Relaxed structures from a DFT study of interstitial As in BeO (P63mc)

They can include metastable forms and reference structures, such as a clean host or a free molecule. Learned potentials proposed many of the starting structures, and made any amorphous part.

A periodic cell (AsBe52O52, charge -3), relaxed in r2SCAN with forces of up to 0.20 eV/Å left:
105
Lattice="6.7271 6.991 0 -2.6908 9.3213 0 4.0363 2.3303 8.741" pbc="T T T"
Be 1.364 8.565 0.026
Be 0.051 10.883 0.003
O 5.416 6.154 1.509
O -0.037 6.291 1.536
O 3.996 8.607 1.495
O 6.812 8.593 1.533
O 1.395 3.872 1.562
O 4.067 3.884 1.621
O 2.734 6.23 1.61
O -1.343 8.585 1.636
O 0.044 10.886 1.637
O 2.717 10.903 1.606
O 5.421 10.889 1.601
O 4.048 13.21 1.615
O 1.355 8.575 1.656
Be 5.39 7.782 1.848
Be 1.322 5.461 2.043
Be 4.07 10.118 2.144
Be 5.416 12.441 2.144
Be 2.712 3.138 2.17
Be 4.07 5.455 2.176
Be 0.009 7.79 2.16
Be 2.722 7.768 2.193
Be -1.33 10.136 2.186
Be 1.381 10.121 2.178
Be 6.793 10.129 2.194
Be 2.71 12.45 2.17
Be 4.053 14.766 2.162
O 1.098 5.457 3.497
O 2.736 3.131 3.812
O 4.13 5.347 3.782
O -0.001 7.806 3.799
O 2.613 7.826 3.837
As 5.406 7.786 3.827
O 8.231 7.804 3.826
O 1.392 10.137 3.824
O 6.856 10.217 3.836
O 3.998 10.256 3.777
O 5.374 12.414 3.783
O 2.7 12.462 3.813
O 4.166 14.638 3.79
Be 5.461 10.874 4.336
Be 4.099 13.142 4.347
Be 6.749 13.209 4.257
Be 5.408 15.558 4.348
Be 4.018 3.896 4.386
Be 1.528 4.224 4.398
Be 5.516 5.902 4.445
Be 1.323 8.547 4.351
Be 0.072 10.92 4.362
Be 2.696 10.964 4.353
Be 7.009 8.748 4.478
Be 3.824 8.806 4.461
Be 3.06 6.381 4.631
O 2.263 5.324 5.352
O 4.072 3.832 6.041
O 5.619 5.92 6.039
O 1.374 8.553 6.008
O 5.427 10.914 6.009
O 2.67 10.974 6.003
O 4.121 13.126 6.008
O 6.727 13.201 5.971
O 5.468 15.512 6.001
O 6.764 17.843 6.015
O 3.61 6.813 6.109
O 6.757 8.483 6.097
O 3.954 8.943 6.051
Be 5.143 7.607 6.152
O 7.959 10.622 6.208
Be 7.995 12.229 6.443
Be 4.141 5.43 6.54
Be 8.072 7.739 6.548
Be 1.376 10.121 6.522
Be 5.449 12.417 6.528
Be 2.717 12.467 6.542
Be 6.797 14.735 6.518
Be 2.673 3.084 6.55
Be 2.814 7.993 6.602
Be 6.653 9.971 6.61
Be 4.051 10.316 6.58
Be 4.197 14.666 6.57
O 8.111 12.453 8.114
O 4.066 5.426 8.176
O 6.808 5.414 8.206
O 8.095 7.741 8.178
O 2.693 7.821 8.212
O 5.366 7.758 8.2
O 6.673 10.074 8.241
O 9.455 10.085 8.208
O 4.051 10.192 8.22
O 5.437 12.438 8.2
O 2.745 12.452 8.187
O 6.77 14.766 8.18
O 8.117 17.099 8.165
Be 8.049 10.884 8.632
Be 4.092 3.913 8.685
Be 5.413 6.227 8.673
Be 6.709 8.516 8.698
Be 9.437 8.511 8.669
Be 4.066 8.582 8.675
Be 2.709 10.913 8.739
Be 6.779 13.218 8.701
Be 9.462 13.222 8.666
Be 5.421 15.532 8.733
Be 8.099 15.552 8.727

A periodic cell (AsBe52O52, charge -1), relaxed in r2SCAN with forces of up to 0.27 eV/Å left:
105
Lattice="6.7271 6.991 0 -2.6908 9.3213 0 4.0363 2.3303 8.741" pbc="T T T"
Be 1.333 8.548 0.003
Be -1.351 8.552 0.014
Be 0.034 10.858 0.016
Be 2.709 10.884 0.009
Be 5.388 10.867 0.018
Be 4.045 13.192 0.026
O 5.31 6.008 1.411
O 3.83 8.581 1.41
Be 5.093 7.597 1.47
O 6.952 8.655 1.527
O 1.399 3.929 1.634
O 0.005 6.212 1.644
O 2.694 6.22 1.606
O 1.294 8.552 1.638
O 0.067 10.864 1.648
O 1.353 13.156 1.632
O -1.375 8.552 1.654
O 2.727 10.873 1.651
O 5.402 10.85 1.66
O 4.05 13.196 1.66
Be 4.017 5.373 2.138
Be 2.626 7.78 2.139
Be 2.712 3.095 2.17
Be 1.368 5.46 2.172
Be -0.032 7.763 2.173
Be 4.082 10.025 2.206
Be -1.282 10.105 2.191
Be 1.386 10.103 2.186
Be 6.792 10.133 2.181
Be 2.717 12.414 2.185
Be 5.391 12.419 2.183
Be 3.986 14.802 2.208
As 5.729 7.952 3.281
O 2.742 3.107 3.838
O 4.03 5.337 3.78
O 1.413 5.511 3.831
O -0.022 7.761 3.819
O 2.593 7.82 3.776
O 1.418 10.113 3.842
O 2.715 12.427 3.84
O 5.419 12.411 3.828
O 4.019 10.14 3.878
O 6.904 10.29 3.858
O 4.056 14.669 3.874
O 5.63 17.106 3.863
Be 1.295 8.552 4.345
Be 6.754 13.211 4.348
Be 4.057 3.853 4.36
Be 1.462 3.998 4.378
Be 2.777 6.285 4.352
Be 7.106 8.756 4.416
Be 0.132 10.894 4.388
Be 2.72 10.909 4.383
Be 5.434 10.859 4.361
Be 4.088 13.156 4.379
Be 5.376 15.54 4.361
Be 5.346 6.001 4.505
Be 3.81 8.622 4.526
O 4.721 7.403 4.723
O 4.032 3.864 6.036
O 2.732 6.249 6.019
O 1.31 8.545 6.006
O 6.773 8.563 5.981
O 2.679 10.923 6.026
O 5.398 10.871 6.015
O 8.121 10.901 6.046
O 4.09 13.145 6.031
O 6.75 13.207 6.003
O 5.386 15.511 6.013
O 9.443 8.555 6.052
O 5.451 5.984 6.17
O 3.859 8.711 6.194
Be 5.304 7.722 6.28
Be 8.059 7.735 6.519
Be 1.376 10.091 6.537
Be 6.72 10.091 6.519
Be 8.108 12.471 6.526
Be 6.726 14.758 6.545
Be 2.709 3.104 6.563
Be 4.047 5.411 6.595
Be 2.651 7.798 6.616
Be 4.013 10.177 6.619
Be 2.712 12.437 6.553
Be 5.425 12.406 6.55
Be 4.092 14.678 6.608
O 8.033 7.719 8.129
O 6.683 10.077 8.129
O 4.025 5.444 8.209
O 6.761 5.397 8.24
O 2.673 7.752 8.248
O 5.365 7.76 8.166
O 2.723 12.423 8.183
O 5.418 12.422 8.204
O 8.078 12.465 8.154
O 6.737 14.758 8.202
O 8.108 17.056 8.161
O 4.03 10.137 8.252
O 9.413 10.083 8.284
Be 9.408 8.4 8.593
Be 7.956 10.932 8.591
Be 4.125 3.924 8.716
Be 5.4 6.232 8.708
Be 4.048 8.539 8.711
Be 6.691 8.519 8.669
Be 5.384 15.504 8.739

A periodic cell (AsBe52O52, charge +1), relaxed in r2SCAN with forces of up to 0.28 eV/Å left:
105
Lattice="6.7271 6.991 0 -2.6908 9.3213 0 4.0363 2.3303 8.741" pbc="T T T"
Be 1.365 3.908 0.008
Be 0.007 6.211 0.005
Be 2.687 6.213 0.002
Be 1.301 8.542 0.016
Be 0.021 10.851 0.029
Be 2.669 10.912 0.007
Be 1.335 13.188 0.028
Be 4.038 13.194 0.013
Be 5.266 8.703 1.198
O 0.264 1.851 1.387
O 3.737 8.798 1.423
O 5.362 5.819 1.585
O -1.295 8.463 1.622
O 5.379 10.786 1.62
O 3.993 3.826 1.677
O 1.406 3.965 1.669
O 0.015 6.18 1.658
O 2.728 6.248 1.656
O 1.307 8.533 1.66
O 0.008 10.835 1.68
O 2.634 10.944 1.663
O 4.085 13.107 1.667
Be 2.686 3.065 2.205
Be 3.971 5.337 2.207
Be 1.38 5.476 2.197
Be 0.019 7.732 2.191
Be 2.676 7.808 2.157
Be -1.313 10.028 2.228
Be 1.332 10.091 2.202
Be 3.918 10.188 2.202
Be 6.833 10.202 2.187
Be 2.672 12.438 2.211
Be 5.413 12.38 2.189
Be 4.135 14.611 2.221
As 5.875 7.377 2.508
O 1.366 5.431 3.848
O 0.009 7.743 3.844
O 2.711 7.774 3.818
O 6.752 10.049 3.834
O 4.038 10.069 3.828
O 5.408 12.373 3.828
O 2.7 3.09 3.867
O 4.056 5.41 3.867
O 8.143 7.76 3.931
O 1.36 10.084 3.857
O 2.697 12.41 3.865
O 4.065 14.67 3.907
O 5.35 7.702 4.233
Be 1.371 3.88 4.382
Be 4.039 3.851 4.395
Be 2.705 6.223 4.363
Be 1.345 8.532 4.372
Be 3.983 8.552 4.448
Be 5.391 10.837 4.366
Be 0.042 10.869 4.421
Be 2.692 10.857 4.384
Be 4.066 13.136 4.403
Be 6.735 13.188 4.37
Be 5.409 15.502 4.417
Be 5.398 6.066 4.55
Be 6.825 8.549 4.513
O 2.699 6.232 5.997
O 1.341 8.539 6.024
O 2.698 10.856 6.018
O 5.381 10.858 6.004
O 8.077 10.875 6.045
O 4.057 13.171 6.037
O 6.718 13.204 6.009
O 4.033 3.871 6.061
O 5.406 6.152 6.116
O 6.759 8.546 6.091
O 4.013 8.551 6.078
O 9.434 8.563 6.089
O 5.386 15.521 6.056
Be 4.024 5.451 6.548
Be 6.703 10.092 6.545
Be 2.723 12.395 6.537
Be 8.071 12.466 6.506
Be 2.688 3.121 6.565
Be 8.088 7.749 6.592
Be 2.68 7.777 6.568
Be 5.382 7.755 6.58
Be 1.36 10.087 6.566
Be 4.038 10.092 6.573
Be 5.395 12.409 6.562
Be 4.064 14.715 6.61
Be 6.73 14.754 6.567
O 4.033 5.505 8.142
O 8.055 12.498 8.13
O 6.73 5.411 8.245
O 2.688 7.781 8.213
O 5.389 7.771 8.219
O 8.058 7.757 8.216
O 4.035 10.086 8.204
O 6.652 10.079 8.158
O 2.74 12.391 8.162
O 5.395 12.419 8.217
O 6.721 14.775 8.219
O 8.077 17.085 8.205
O 9.398 10.175 8.378
Be 4.212 3.971 8.571
Be 7.832 10.98 8.578
Be 9.404 8.47 8.725
Be 2.706 10.842 8.733
Be 9.413 13.243 8.678

A periodic cell (AsBe52O52, charge +3), relaxed in r2SCAN with forces of up to 0.28 eV/Å left:
105
Lattice="6.7271 6.991 0 -2.6908 9.3213 0 4.0363 2.3303 8.741" pbc="T T T"
O -1.44 8.186 1.448
O 0.265 11.129 1.456
O 1.346 3.888 1.645
O 4.057 3.971 1.646
O 0 6.15 1.621
O 2.663 6.244 1.639
O 5.379 6.245 1.641
O 1.269 8.577 1.604
O 4.004 8.553 1.646
O 6.644 8.608 1.619
O 2.74 10.879 1.627
O 5.382 10.873 1.642
O 3.983 13.148 1.646
As -1.237 10.031 1.729
Be -0.003 7.632 2.056
Be 1.455 10.145 2.052
Be 2.733 3.254 2.172
Be 1.347 5.441 2.167
Be 4.016 5.493 2.165
Be 2.663 7.778 2.155
Be 5.286 7.755 2.212
Be 4.053 10.1 2.172
Be 6.716 10.199 2.219
Be 2.662 12.43 2.163
Be 5.347 12.412 2.16
Be 3.926 14.656 2.17
Be -0.182 9.429 3.46
O 2.656 3.164 3.829
O 1.306 5.48 3.818
O 4.002 5.47 3.82
O 2.665 7.784 3.809
O 5.37 7.788 3.829
O -0.074 7.889 3.773
O 1.208 10.095 3.78
O 3.995 10.107 3.822
O 6.71 10.114 3.836
O 2.641 12.425 3.846
O 5.354 12.45 3.816
O 3.979 14.759 3.826
O 8.072 7.772 4.206
Be 3.998 3.946 4.34
Be 2.682 10.88 4.333
Be 4.011 13.203 4.333
Be 1.298 3.941 4.378
Be 2.664 6.226 4.362
Be 5.321 6.241 4.368
Be 1.419 8.481 4.436
Be 4.02 8.555 4.364
Be 6.664 8.588 4.441
Be 5.353 10.887 4.358
Be 6.69 13.179 4.364
Be 2.614 1.78 4.565
Be 5.167 15.482 4.564
O 4.018 3.91 6.023
O 2.666 6.234 6.001
O 5.352 6.239 5.998
O 1.309 8.552 6.002
O 4 8.551 5.994
O 2.648 10.88 5.991
O 5.355 10.892 5.987
O 8.049 10.9 6.013
O 3.996 13.21 6.014
O 6.703 13.231 5.978
O 6.67 8.582 6.062
O 9.41 8.614 6.099
O 5.334 15.509 6.099
Be 2.657 12.435 6.217
Be 4.013 5.485 6.531
Be 1.293 10.097 6.544
Be 4.037 10.089 6.5
Be 5.378 12.428 6.505
Be 8.056 12.45 6.538
Be 2.654 3.163 6.592
Be 2.673 7.772 6.554
Be 5.346 7.789 6.558
Be 8.022 7.799 6.578
Be 6.7 10.125 6.558
Be 3.969 14.786 6.566
Be 6.694 14.752 6.575
O 4.035 10.077 8.133
O 5.401 12.435 8.137
O 8.008 17.06 8.145
O 4.024 5.463 8.18
O 6.696 5.498 8.159
O 2.663 7.776 8.194
O 5.359 7.774 8.195
O 8.046 7.801 8.208
O 6.706 10.123 8.2
O 9.396 10.128 8.21
O 8.068 12.442 8.186
O 6.697 14.757 8.202
Be 2.651 10.675 8.585
O 2.711 12.414 8.581
Be 4.186 13.332 8.589
Be 3.922 3.97 8.654
Be 5.364 6.246 8.724
Be 4.026 8.511 8.696
Be 6.698 8.567 8.725
Be 9.384 8.559 8.719
Be 5.364 10.881 8.661
Be 8.033 10.899 8.732
Be 6.751 13.215 8.7
Be 9.395 13.224 8.723
Be 8.031 15.509 8.727
Be 5.373 15.587 8.724

A periodic cell (AsBe52O52, charge -2, net moment 1 μB), relaxed in r2SCAN with forces of up to 0.22 eV/Å left:
105
Lattice="6.7271 6.991 0 -2.6908 9.3213 0 4.0363 2.3303 8.741" pbc="T T T"
Be -1.346 8.566 0.003
Be 1.349 8.561 0.006
Be 0.032 10.861 0.008
Be 4.058 13.201 0.001
O 5.389 6.106 1.448
O 3.955 8.587 1.46
O 6.84 8.601 1.462
O 1.388 3.909 1.622
O 0.021 6.221 1.633
O 2.712 6.224 1.595
O -1.364 8.558 1.646
O 1.325 8.568 1.622
O 0.028 10.868 1.639
O 2.704 10.881 1.633
O 5.404 10.858 1.641
O 1.372 13.171 1.611
O 4.059 13.188 1.636
Be 5.357 7.743 1.653
Be 4.059 5.417 2.132
Be 2.688 7.79 2.14
Be 2.713 3.108 2.158
Be 1.39 5.463 2.188
Be -0.005 7.773 2.168
Be -1.337 10.111 2.177
Be 1.366 10.106 2.178
Be 4.053 10.072 2.189
Be 6.774 10.102 2.158
Be 2.715 12.423 2.176
Be 5.413 12.417 2.173
Be 4.02 14.757 2.192
As 5.541 7.845 3.584
O 4.041 5.272 3.721
O 2.55 7.865 3.729
O 2.718 3.093 3.817
O 1.408 5.494 3.821
O -0.019 7.769 3.809
O 8.239 7.779 3.836
O 1.378 10.132 3.824
O 3.996 10.208 3.829
O 6.862 10.221 3.825
O 2.712 12.427 3.818
O 5.439 12.398 3.81
O 4.106 14.623 3.827
Be 4.046 3.846 4.326
Be 1.426 3.986 4.349
Be 1.294 8.563 4.326
Be 5.415 10.845 4.348
Be 6.779 13.205 4.335
Be 2.925 6.365 4.438
Be 0.078 10.885 4.361
Be 2.703 10.917 4.362
Be 4.103 13.142 4.354
Be 5.362 15.523 4.353
Be 5.351 6 4.517
Be 3.841 8.605 4.522
Be 7.033 8.716 4.483
O 4.258 7.111 5.049
O 4.026 3.881 5.998
O 9.436 8.547 6.017
O 1.326 8.555 5.992
O 5.412 10.881 6.013
O 8.084 10.878 6.018
O 2.664 10.956 6.008
O 4.11 13.124 6.01
O 6.734 13.206 5.999
O 5.422 15.511 6.012
O 2.607 6.186 6.123
O 6.782 8.558 6.066
O 5.561 5.928 6.198
O 3.875 8.818 6.21
Be 5.255 7.681 6.314
Be 2.696 3.11 6.52
Be 8.074 7.734 6.542
Be 1.376 10.104 6.518
Be 6.721 10.085 6.545
Be 5.431 12.405 6.535
Be 2.706 12.464 6.519
Be 6.755 14.755 6.529
Be 4.057 5.44 6.558
Be 2.676 7.805 6.59
Be 4.016 10.243 6.619
Be 8.054 12.429 6.552
Be 4.165 14.648 6.616
O 4.039 5.457 8.187
O 8.069 7.728 8.158
O 2.688 7.766 8.238
O 5.368 7.757 8.162
O 6.701 10.091 8.164
O 9.425 10.094 8.175
O 2.726 12.438 8.156
O 5.414 12.429 8.196
O 8.06 12.442 8.185
O 6.759 14.756 8.188
O 8.112 17.073 8.152
O 6.795 5.396 8.253
O 4.039 10.166 8.26
Be 4.102 3.922 8.638
Be 9.427 8.472 8.62
Be 8.016 10.901 8.635
Be 5.411 6.227 8.693
Be 6.708 8.524 8.678
Be 4.057 8.555 8.702
Be 6.743 13.21 8.739
Be 9.423 13.2 8.728
Be 5.413 15.512 8.737

A periodic cell (AsBe52O52, net moment 1 μB), relaxed in r2SCAN with forces of up to 0.29 eV/Å left:
105
Lattice="6.7271 6.991 0 -2.6908 9.3213 0 4.0363 2.3303 8.741" pbc="T T T"
Be -1.347 8.549 0.005
Be 1.333 8.549 0.002
Be 0.039 10.861 0.005
Be 5.386 10.867 0.015
Be 1.348 13.177 -0.001
Be 4.046 13.188 0.015
O 5.335 6.029 1.448
Be 5.143 7.621 1.414
O 3.863 8.592 1.447
O 6.949 8.657 1.53
O 1.407 3.936 1.627
O 0.008 6.212 1.642
O 2.703 6.225 1.614
O 1.306 8.551 1.641
O 0.075 10.87 1.641
O 2.722 10.88 1.648
O 1.359 13.166 1.637
O -1.373 8.555 1.653
O 5.403 10.852 1.662
O 4.054 13.194 1.658
Be 4.019 5.38 2.149
Be 2.636 7.778 2.148
Be 2.719 3.101 2.168
Be 1.371 5.466 2.17
Be -0.024 7.762 2.171
Be -1.244 10.11 2.168
Be 1.388 10.098 2.183
Be 4.05 10.069 2.172
Be 6.815 10.169 2.156
Be 2.712 12.419 2.184
Be 5.397 12.421 2.18
Be 4.007 14.756 2.172
As 5.752 7.977 3.265
O 2.73 3.098 3.837
O 4.011 5.336 3.803
O 1.393 5.5 3.829
O -0.031 7.759 3.819
O 2.594 7.8 3.795
O 1.421 10.104 3.839
O 6.879 10.282 3.844
O 2.719 12.419 3.84
O 5.397 12.427 3.826
O 5.612 17.096 3.849
O 4.056 10.072 3.856
O 4.006 14.75 3.854
Be 4.044 3.836 4.365
Be 1.448 3.991 4.377
Be 2.735 6.258 4.357
Be 1.288 8.543 4.35
Be 7.134 8.772 4.432
Be 0.132 10.884 4.385
Be 2.733 10.889 4.376
Be 5.429 10.877 4.367
Be 4.071 13.181 4.373
Be 6.743 13.211 4.353
Be 5.384 15.541 4.369
Be 5.292 5.953 4.564
Be 3.765 8.596 4.571
O 4.796 7.431 4.668
O 4.027 3.855 6.04
O 2.724 6.24 6.019
O 1.309 8.541 6.008
O 9.442 8.55 6.048
O 6.781 8.568 5.982
O 2.69 10.908 6.015
O 5.393 10.869 6.011
O 8.114 10.894 6.044
O 4.08 13.161 6.018
O 6.744 13.205 6.003
O 5.376 15.515 6.011
O 5.422 5.997 6.176
O 3.867 8.678 6.188
Be 5.321 7.73 6.327
Be 8.066 7.736 6.531
Be 1.376 10.086 6.535
Be 6.72 10.098 6.53
Be 2.712 12.43 6.546
Be 5.416 12.41 6.545
Be 8.098 12.465 6.528
Be 6.72 14.756 6.545
Be 2.703 3.098 6.564
Be 4.025 5.402 6.608
Be 2.64 7.783 6.623
Be 4.017 10.162 6.617
Be 4.081 14.686 6.609
O 8.043 7.725 8.143
O 6.691 10.084 8.143
O 4.023 5.445 8.215
O 6.76 5.403 8.235
O 2.674 7.749 8.248
O 5.373 7.765 8.157
O 4.032 10.131 8.246
O 2.726 12.422 8.179
O 5.414 12.422 8.198
O 8.075 12.463 8.159
O 6.734 14.76 8.201
O 8.109 17.056 8.163
O 9.414 10.081 8.308
Be 9.417 8.393 8.608
Be 7.954 10.94 8.608
Be 4.136 3.927 8.705
Be 5.405 6.237 8.701
Be 4.049 8.54 8.712
Be 6.7 8.525 8.679
Be 6.738 13.218 8.737

A periodic cell (AsBe52O52, charge +4, net moment 1 μB), relaxed in r2SCAN with forces of up to 0.16 eV/Å left:
105
Lattice="6.7271 6.991 0 -2.6908 9.3213 0 4.0363 2.3303 8.741" pbc="T T T"
O 1.333 3.876 1.64
O 4.039 3.941 1.646
O -0.006 6.165 1.62
O 2.66 6.235 1.64
O 5.376 6.254 1.639
O -1.391 8.302 1.551
O 1.271 8.575 1.639
O 3.969 8.562 1.64
O 6.513 8.68 1.571
O 2.72 10.896 1.626
O 5.353 10.908 1.638
O 0.187 11.03 1.554
O 3.989 13.192 1.646
As -1.391 10.121 1.694
Be 0.04 7.624 2.078
Be 1.483 10.117 2.071
Be 2.713 3.26 2.196
Be 1.344 5.438 2.167
Be 4.009 5.48 2.164
Be 2.667 7.765 2.165
Be 5.228 7.761 2.208
Be 4.042 10.112 2.169
Be 6.677 10.247 2.213
Be 2.666 12.44 2.167
Be 5.339 12.433 2.164
Be 3.907 14.675 2.197
Be -0.027 9.338 3.537
O 2.664 3.167 3.827
O 1.313 5.469 3.816
O 4.014 5.461 3.816
O -0.03 7.846 3.802
O 2.7 7.763 3.817
O 5.383 7.785 3.819
O 1.266 10.081 3.803
O 4.008 10.103 3.821
O 6.713 10.108 3.822
O 5.359 12.45 3.82
O 3.98 14.75 3.828
O 2.651 12.421 3.851
O 8.129 7.739 4.004
Be 4.008 3.946 4.343
Be 2.711 10.877 4.346
Be 4.019 13.195 4.341
Be 1.3 3.937 4.378
Be 2.677 6.206 4.365
Be 5.325 6.236 4.372
Be 4.04 8.554 4.372
Be 6.651 8.598 4.416
Be 5.354 10.888 4.362
Be 6.702 13.155 4.379
Be 1.497 8.431 4.497
Be -0.033 11.101 4.523
Be 5.182 15.445 4.529
O 4.012 3.905 6.022
O 2.666 6.233 5.999
O 5.358 6.236 5.998
O 1.327 8.549 6.029
O 4.015 8.552 6.001
O 6.703 8.565 6.018
O 2.655 10.882 6.001
O 5.359 10.887 5.992
O 8.044 10.899 6.005
O 4 13.21 6.022
O 6.703 13.228 5.989
O 9.4 8.588 6.057
O 5.34 15.527 6.064
Be 2.656 12.439 6.194
Be 4.011 5.491 6.522
Be 5.36 7.783 6.549
Be 4.041 10.09 6.51
Be 6.704 10.12 6.547
Be 5.379 12.425 6.512
Be 8.057 12.449 6.541
Be 2.637 3.15 6.565
Be 2.69 7.766 6.572
Be 8.029 7.791 6.58
Be 1.302 10.102 6.552
Be 3.975 14.784 6.564
Be 6.698 14.752 6.577
O 4.01 5.485 8.165
O 6.702 5.475 8.179
O 2.663 7.787 8.198
O 5.365 7.776 8.188
O 8.046 7.793 8.204
O 4.025 10.091 8.156
O 6.691 10.115 8.193
O 9.365 10.12 8.183
O 5.385 12.434 8.161
O 8.059 12.444 8.187
O 6.697 14.767 8.2
O 8.023 17.085 8.17
Be 3.86 3.999 8.586
Be 2.66 10.712 8.587
O 2.663 12.442 8.581
Be 4.161 13.306 8.585
Be 5.359 6.248 8.714
Be 4.027 8.513 8.694
Be 6.697 8.563 8.724
Be 9.374 8.562 8.716
Be 5.362 10.878 8.666
Be 8.009 10.899 8.72
Be 6.747 13.225 8.697
Be 9.38 13.242 8.719
Be 8.033 15.522 8.726
Be 5.373 15.58 8.726

A periodic cell (AsBe52O52, net moment 1 μB), relaxed in r2SCAN:
105
Lattice="6.7271 6.991 0 -2.6908 9.3213 0 4.0363 2.3303 8.741" pbc="T T T"
Be -1.359 8.536 0.01
Be 1.322 8.554 0.021
Be 1.327 13.171 0
Be 4.026 13.175 0.007
Be 5.38 8.057 1.422
O 5.384 5.955 1.531
O 3.909 8.686 1.461
O 6.855 8.679 1.454
O 3.999 3.813 1.637
O 1.371 3.929 1.619
O -0.003 6.21 1.64
O 2.71 6.232 1.64
O -0.016 10.845 1.645
O 2.651 10.887 1.632
O 5.387 10.853 1.633
O 4.044 13.125 1.646
O -1.38 8.538 1.658
O 1.325 8.54 1.662
Be 6.774 10.149 2.149
Be 2.665 3.073 2.169
Be 3.998 5.343 2.151
Be 1.357 5.465 2.166
Be -0.014 7.76 2.178
Be 2.705 7.793 2.165
Be -1.379 10.1 2.174
Be 1.323 10.088 2.183
Be 3.993 10.145 2.158
Be 2.666 12.405 2.18
Be 5.398 12.392 2.174
Be 4.057 14.648 2.168
As 5.377 7.328 3.266
O 2.654 3.036 3.836
O 3.931 5.231 3.844
O 1.358 5.468 3.823
O -0.012 7.754 3.825
O 2.701 7.8 3.849
O 1.317 10.078 3.84
O 3.953 10.175 3.798
O 6.81 10.168 3.801
O 2.661 12.399 3.837
O 5.416 12.351 3.824
O 4.124 14.53 3.843
O 8.041 7.761 3.862
Be 3.973 3.763 4.382
Be 1.381 3.932 4.354
Be 5.383 5.738 4.444
Be 2.703 6.213 4.36
Be 1.308 8.524 4.367
Be -0.01 10.833 4.383
Be 5.391 10.815 4.355
Be 2.641 10.89 4.362
Be 4.084 13.059 4.375
Be 6.72 13.188 4.351
Be 5.355 15.486 4.372
Be 6.898 8.747 4.559
Be 3.851 8.761 4.566
O 5.371 8.439 4.654
O 4.019 3.863 6.046
O 2.686 6.236 5.999
O 5.382 6.154 5.995
O 1.286 8.531 6.016
O 9.449 8.539 6.047
O 5.375 10.844 6.019
O 2.671 10.885 6.012
O 8.098 10.904 6.031
O 4.039 13.162 6.019
O 6.708 13.194 6
O 5.361 15.518 6.016
O 3.833 8.623 6.186
O 6.92 8.618 6.172
Be 5.376 7.839 6.324
Be 4.016 5.459 6.532
Be 1.358 10.079 6.548
Be 2.693 12.41 6.538
Be 5.382 12.401 6.549
Be 8.073 12.461 6.515
Be 6.693 14.743 6.543
Be 2.686 3.097 6.56
Be 8.123 7.738 6.602
Be 2.61 7.766 6.609
Be 3.997 10.133 6.623
Be 6.741 10.129 6.591
Be 4.035 14.733 6.558
O 4.032 5.482 8.143
O 8.058 12.476 8.143
O 6.714 5.418 8.193
O 8.07 7.722 8.214
O 2.66 7.751 8.237
O 5.381 7.786 8.163
O 4.024 10.124 8.247
O 6.687 10.117 8.197
O 2.712 12.408 8.165
O 5.38 12.427 8.201
O 6.709 14.753 8.193
O 8.092 17.06 8.181
O 9.409 10.104 8.307
Be 4.15 3.959 8.611
Be 7.953 10.959 8.626
Be 5.388 6.259 8.694
Be 9.42 8.43 8.707
Be 4.039 8.538 8.711
Be 6.715 8.539 8.702
Be 4.037 13.194 8.735
Be 6.707 13.219 8.728
Be 9.41 13.211 8.725

A periodic cell (AsBe52O52, charge +5), relaxed in HSE06:
105
Lattice="6.7271 6.991 0 -2.6908 9.3213 0 4.0363 2.3303 8.741" pbc="T T T"
Be 1.345 3.89 0.019
Be -0.006 6.21 0.013
Be 2.683 6.226 0.014
Be 1.353 8.547 0.023
Be 2.694 10.87 0.034
Be 5.37 10.882 0.016
Be 1.347 13.198 0.022
Be 4.003 8.572 0.082
Be 0.032 10.884 0.097
Be 4.037 13.166 0.089
As 6.721 6.991 0.748
O 1.344 3.869 1.683
O 4.042 3.896 1.726
O -0.01 6.23 1.655
O 2.707 6.219 1.656
O 4.036 8.548 1.709
O 1.322 8.55 1.686
O 2.684 10.875 1.739
O 5.394 10.863 1.661
O 4.028 13.196 1.736
O 5.488 6.276 1.822
O 6.727 8.415 1.824
O -1.462 8.61 1.825
O 0.005 10.88 1.779
Be 2.68 3.136 2.176
Be 1.342 5.455 2.183
Be 3.993 5.451 2.191
Be 0.039 7.725 2.206
Be 2.676 7.762 2.204
Be 1.36 10.075 2.189
Be 4.06 10.103 2.208
Be 6.723 10.153 2.198
Be 2.692 12.42 2.173
Be 5.412 12.409 2.212
Be 5.252 7.844 2.434
Be -1.252 10.153 2.443
Be 4.038 14.62 2.433
O 1.341 5.456 3.831
O 4.05 5.471 3.844
O -0.022 7.758 3.841
O 2.684 7.766 3.842
O 6.726 10.088 3.829
O 4.059 10.086 3.866
O 5.407 12.415 3.855
O 2.698 3.123 4.029
O 5.36 7.781 3.964
O 8.077 7.77 3.988
O 1.349 10.093 4.027
O 2.699 12.427 4.034
O 4.042 14.735 3.966
Be 4.048 3.972 4.241
Be 2.76 10.832 4.24
Be -0.036 10.859 4.349
Be 1.242 3.959 4.356
Be 2.668 6.233 4.376
Be 5.393 6.231 4.448
Be 1.333 8.42 4.367
Be 4.004 8.529 4.432
Be 6.691 8.578 4.448
Be 5.407 10.877 4.387
Be 4.161 13.218 4.427
Be 6.732 13.199 4.408
Be 5.394 15.498 4.457
Be 2.648 3.166 5.886
Be 1.358 10.034 5.904
Be 2.733 12.446 5.893
O 2.664 6.246 6.019
O 1.323 8.511 6.024
O 4.019 8.518 6.048
O 5.425 10.88 6.027
O 8.049 10.907 6.013
O 4.043 3.916 6.129
O 5.407 6.229 6.06
O 6.694 8.569 6.059
O 9.416 8.551 6.125
O 2.71 10.86 6.134
O 4.064 13.188 6.059
O 6.724 13.207 6.065
O 5.369 15.489 6.071
Be 4.025 5.657 6.521
Be 7.874 7.653 6.532
Be 4.226 9.999 6.517
Be 2.665 7.78 6.599
Be 5.37 7.773 6.607
Be 6.748 10.115 6.604
Be 5.408 12.418 6.61
Be 8.062 12.451 6.591
Be 4.028 14.725 6.621
Be 6.718 14.734 6.616
Be 4.04 3.995 7.774
Be 9.331 8.495 7.767
Be 2.789 10.825 7.778
O 4.028 5.489 8.145
O 8.04 7.739 8.15
O 4.086 10.083 8.142
O 2.662 7.797 8.241
O 5.38 7.768 8.24
O 6.762 10.11 8.244
O 8.078 12.413 8.247
O 6.716 5.401 8.273
O 9.533 10.036 8.339
O 5.362 12.431 8.271
O 6.738 14.773 8.274
O 8.075 17.217 8.344
O 2.585 12.368 8.354
